Relaxed structures: Rb2NiO2

In Rb2NiO2, every Rb atom was replaced by Na, K or Cs. Each began in the structure of Rb2NiO2, and the atoms and the lattice relaxed within its symmetry.

Rb2NiO2 (I4/mmm), spin-polarized, relaxed in PBEsol (VASP):
{"group": "I4/mmm", "cell": {"a": 4.13, "c": 12.955}, "sites": [["Ni", "2a", 0, 0, 0], ["O", "4e", 0, 0, 0.1299], ["Rb", "4e", 0, 0, 0.3499]]}

Cs2NiO2 (I4/mmm), held on the lattice of Rb2NiO2, spin-polarized, relaxed in PBEsol (VASP):
{"group": "I4/mmm", "cell": {"a": 4.128, "c": 12.954}, "sites": [["Cs", "4e", 0, 0, 0.351], ["Ni", "2a", 0, 0, 0], ["O", "4e", 0, 0, 0.1289]]}
